Relaxed structures: BaSrHfSnO6

In BaSrHfSnO6, every Sn atom was replaced by Zr, Nb or Pb. Each began in the structure of BaSrHfSnO6, and the atoms and the lattice relaxed within its symmetry.

BaSrHfNbO6 (F-43m), relaxed in PBEsol (Quantum ESPRESSO):
{"group": "F-43m", "cell": {"a": 8.178}, "sites": [["Ba", "4c", 0.25, 0.25, 0.25], ["Hf", "4a", 0, 0, 0], ["Nb", "4b", 0, 0, 0.5], ["O", "24f", 0, 0, 0.2531], ["Sr", "4d", 0.25, 0.25, 0.75]]}
